Trigonal LaCr6Sn5 from first principles

The starting structure is that of ErNb6Sn5 (R-3m), with Nb replaced by Cr, and Er replaced by La.

VASP relaxed the atoms and the lattice in PBE, with PBE PAW potentials (Cr_pv, Sn_d, La), a 520 eV cutoff, Gaussian smearing of 0.1 eV and 5×5×5 k-points along the computed cell's own vectors. The spins are collinear and spin–orbit coupling is left out, so no moment has an orbital part. An atom's moment is the part within a sphere round it, so the atoms' moments needn't add up to the cell's. In a test, a search of spin orders like the one below ended with antiparallel spins for three in four known antiferromagnets, and with parallel ones for seven in eight ferromagnets.

Computing times, on virtual CPUs of a shared server
Method | k-points | Work | Runs | Total CPU time
PBE (VASP) | 5×5×5 | 1 cell of 24 atoms, relaxed | 8 | 23 h
A total includes any relaxation, mostly from another method's geometry, and further runs for band edges, spin states, other properties or references, whose cells and meshes can differ.

The PBE formation energy is against the pure elements, each relaxed by the same method, and has no fitted corrections. In a test on known compounds, such values lay typically 0.05 eV per atom from measured enthalpies, and over 0.18 in one case of ten.

The crystal is trigonal, R-3m (No. 166, hexagonal axes), with a = 5.538 Å, c = 49.214 Å. These and the sites are of the conventional cell, and the computed one has 24 atoms.

Element | Site | Position | Spin moment in PBE (μB)
Cr | 18h | 0.0635, 0.5318, 0.1406 | 0.21
Cr | 18h | 0.5252, 0.0503, 0.0468 | 0.44
Sn | 6c | 0, 0, 0.1532 | −0.01
Sn | 6c | 0, 0, 0.0291 | −0.03
Sn | 6c | 0, 0, 0.3364 | −0.03
Sn | 6c | 0, 0, 0.2356 | −0.01
Sn | 6c | 0, 0, 0.4225 | −0.01
La | 6c | 0, 0, 0.0913 | −0.01

Property | Method and value
Net spin moment of the 24-atom cell | PBE gives 3.86 μB
Formation energy | PBE gives 0.124 eV/atom
Volume | PBE gives 18.16 Å³ per atom

In PBE the state given has parallel spins, and no gap or one of under 0.1 eV. Its spins started with sizes of 3 μB on Cr. The crystal was first relaxed from a start with parallel spins, and two other patterns of signs were then tried at that geometry. The first state is the one given. The nearest other had antiparallel spins that cancel, and lay 2 meV per atom of Cr above it. So small a difference leaves the true order open. The relaxation kept the symmetry of the atoms and their starting spins. Any distortions of under 0.02 Å were then averaged out.

As the formation energy is positive, the crystal is unstable against its elements in this method.